Relaxed structures: TaBi6O12

One point defect at a time was put into TaBi6O12: Bi interstitial; He interstitial. The perfect cell has 38 atoms. Its lattice was held, and the atoms relaxed.

TaBi6O12 (R-3), relaxed in r2SCAN:
{"group": "R-3", "cell": {"a": 10.331, "c": 9.457}, "sites": [["Bi", "18f", 0.0463, 0.2414, 0.6627], ["O", "18f", 0.0389, 0.2021, 0.3846], ["O", "18f", 0.0415, 0.1768, 0.8825], ["Ta", "3a", 0, 0, 0]]}

TaBi6O12 (R-3), relaxed in PBEsol:
{"group": "R-3", "cell": {"a": 10.22, "c": 9.424}, "sites": [["Bi", "18f", 0.0469, 0.2477, 0.6588], ["O", "18f", 0.0395, 0.208, 0.3886], ["O", "18f", 0.0412, 0.1797, 0.8838], ["Ta", "3a", 0, 0, 0]]}

A neutral Bi interstitial in TaBi6O12 (R-3), 38-atom cell, relaxed in r2SCAN:
{"group": "R3", "cell": {"a": 10.331, "c": 18.913}, "sites": [["Bi", "3a", 0, 0, 0.2238], ["Bi", "9b", 0.033, 0.4425, 0.8249], ["Bi", "9b", 0.0456, 0.2422, 0.672], ["Bi", "9b", 0.1122, 0.7114, 0.995], ["Bi", "9b", 0.1372, 0.7143, 0.4967], ["O", "9b", 0.0243, 0.1744, 0.3014], ["O", "9b", 0.0316, 0.1733, 0.5589], ["O", "9b", 0.0521, 0.2074, 0.7989], ["O", "9b", 0.0642, 0.1837, 0.0566], ["O", "9b", 0.0986, 0.6694, 0.8724], ["O", "9b", 0.1701, 0.7043, 0.3504], ["O", "9b", 0.1779, 0.1312, 0.9393], ["O", "9b", 0.1812, 0.1236, 0.4428], ["Ta", "3a", 0, 0, 0.5032], ["Ta", "3a", 0, 0, 0.9997]]}

A neutral Bi interstitial in TaBi6O12 (R-3), 38-atom cell, relaxed in PBEsol:
{"group": "R3", "cell": {"a": 10.22, "c": 18.847}, "sites": [["Bi", "3a", 0, 0, 0.2261], ["Bi", "9b", 0.0355, 0.4387, 0.8264], ["Bi", "9b", 0.0434, 0.247, 0.6712], ["Bi", "9b", 0.109, 0.7143, 0.9949], ["Bi", "9b", 0.1328, 0.714, 0.4946], ["O", "9b", 0.0283, 0.1813, 0.303], ["O", "9b", 0.0364, 0.1773, 0.5577], ["O", "9b", 0.0503, 0.213, 0.7982], ["O", "9b", 0.0572, 0.1841, 0.0559], ["O", "9b", 0.1063, 0.677, 0.8725], ["O", "9b", 0.1658, 0.7023, 0.3524], ["O", "9b", 0.1811, 0.1303, 0.9395], ["O", "9b", 0.1837, 0.1286, 0.4432], ["Ta", "3a", 0, 0, 0.5015], ["Ta", "3a", 0, 0, 0.9987]]}

A neutral He interstitial in TaBi6O12 (R-3), 38-atom cell, relaxed in r2SCAN (doubtful: the cells may differ in a second way, such as a distortion that only some of them made, so their differences needn't come from the stated change):
39
Lattice="0 -5.9645 -6.3044 5.1654 -2.9823 6.3044 -5.1654 -2.9823 6.3044" pbc="T T T"
O 1.892 -6.235 -2.747
O -1.291 -7.13 -2.63
O -0.831 -4.171 -2.576
O 0.606 -7.762 -0.565
O 1.159 -4.567 -0.501
O -1.971 -5.609 -0.277
Bi 2.288 -6.419 -0.1
Bi -1.48 -7.681 -0.04
Bi -0.795 -3.846 -0.026
O 3.423 -8.521 1.102
O 0.503 -1.422 1.107
O -4.163 -7.536 1.15
O -0.426 -4.574 2.049
O -0.987 -7.369 2.061
O 1.783 -6.56 2.062
O 1.371 -10.177 2.625
Bi -0.836 -9.704 3.027
Bi -2.986 -3.244 2.968
Bi 2.792 -8.446 3.065
Ta 0.106 -6.047 3.118
Bi 3.595 -4.684 3.101
Bi 0.753 -2.024 3.144
Bi -3.785 -7.154 3.247
O 1.053 -7.808 4.123
O 1.243 -4.89 4.218
O -1.25 -6.15 4.451
He -0.904 -3.69 4.553
O -3.63 -3.192 5.109
O -0.516 -10.214 5.218
O 3.985 -4.042 5.196
Ta 0.009 -11.86 6.216
Bi 1.499 -4.198 6.286
Bi 0.793 -8.206 6.424
Bi -2.204 -5.66 6.39
O 1.846 -6.258 6.937
O -0.613 -4.282 6.909
O -1.331 -7.519 6.957
O -2.088 -5.583 8.91
O 0.622 -7.665 9.005

A neutral He interstitial in TaBi6O12 (R-3), 38-atom cell, relaxed in PBEsol (doubtful: the cells may differ in a second way, such as a distortion that only some of them made, so their differences needn't come from the stated change):
39
Lattice="0 -5.9008 -6.2824 5.1102 -2.9504 6.2824 -5.1102 -2.9504 6.2824" pbc="T T T"
O 1.925 -6.2 -2.68
O -1.267 -7.149 -2.648
O -0.798 -4.072 -2.58
O 0.622 -7.727 -0.573
O -1.979 -5.533 -0.503
O 1.2 -4.432 -0.541
Bi -1.512 -7.637 -0.079
Bi 2.304 -6.34 -0.105
Bi -0.804 -3.731 -0.089
O 3.406 -8.433 1.138
O -4.032 -7.489 1.118
O 0.522 -1.481 1.097
O -0.473 -4.493 2.015
O -1.09 -7.266 2.061
O 1.743 -6.467 2.08
O 1.378 -10.06 2.609
Bi -2.897 -3.232 2.942
Bi -0.832 -9.556 3.005
Bi 2.772 -8.365 3.149
Ta 0.077 -5.957 3.11
Bi 3.556 -4.688 3.077
Bi 0.781 -2.08 3.173
Bi -3.606 -7.043 3.25
O 0.928 -7.718 4.099
O 1.185 -4.791 4.206
O -1.343 -6.046 4.402
He -0.911 -3.668 4.564
O -3.561 -3.188 5.113
O -0.535 -10.105 5.248
O 3.931 -4.05 5.212
Ta 0.016 -11.749 6.234
Bi 1.513 -4.084 6.31
Bi 0.781 -8.151 6.409
Bi -2.251 -5.563 6.408
O -1.323 -7.449 6.941
O 1.872 -6.199 6.926
O -0.64 -4.132 6.916
O -2.061 -5.529 8.861
O 0.647 -7.659 8.97
